Relaxed structures: NiZnSe2

Films of NiZnSe2 with (11-20) faces were cut to different thicknesses. Each has the bulk's composition, and bare surfaces. Indices refer to the conventional cell of the ordered crystal (R-3m). On the cubic axes of the simpler crystal in which Ni and Zn aren't told apart, (11-20) is of the type {110}. The in-plane lattice was held at the bulk's, and all atoms relaxed.

The (11-20) surface of NiZnSe2 (R-3m), 3.6 Å film, relaxed in PBE:
8
Lattice="6.4393 0.0042 0 -2.0531 5.9474 0 0 0 14.7908" pbc="T T F"
Se 0.323 1.713 5.842
Se 4.063 4.239 5.842
Zn 2.193 2.976 6.376
Ni -1.027 2.974 7.328
Ni 0 0 7.462
Zn 3.22 0.002 8.415
Se 5.089 1.265 8.949
Se -0.703 4.686 8.949

The (11-20) surface of NiZnSe2 (R-3m), 5.4 Å film, relaxed in PBE:
12
Lattice="6.4393 0.0042 0 -2.0531 5.9474 0 0 0 16.5816" pbc="T T F"
Zn 3.22 0.002 6.452
Se 0.93 1.464 6.551
Se 3.456 4.488 6.551
Ni -1.027 2.974 6.831
Ni 0 0 8.291
Se 4.476 1.427 8.291
Zn 2.193 2.976 8.291
Se -0.09 4.525 8.291
Ni -1.027 2.974 9.75
Se 0.93 1.464 10.03
Se 3.456 4.488 10.03
Zn 3.22 0.002 10.13

The (11-20) surface of NiZnSe2 (R-3m), 7.2 Å film, relaxed in PBE:
16
Lattice="6.4393 0.0042 0 -2.0531 5.9474 0 0 0 18.3724" pbc="T T F"
Se 0.869 1.463 6.467
Se 3.517 4.488 6.467
Zn 3.22 0.002 6.6
Ni -1.027 2.974 6.841
Zn 2.193 2.976 7.861
Ni 0 0 8.221
Se 4.477 1.436 8.345
Se -0.091 4.516 8.345
Se 0.936 1.542 10.028
Se 3.45 4.41 10.028
Ni -1.027 2.974 10.151
Zn 3.22 0.002 10.512
Ni 0 0 11.532
Zn 2.193 2.976 11.773
Se 4.544 1.515 11.905
Se -0.158 4.437 11.905
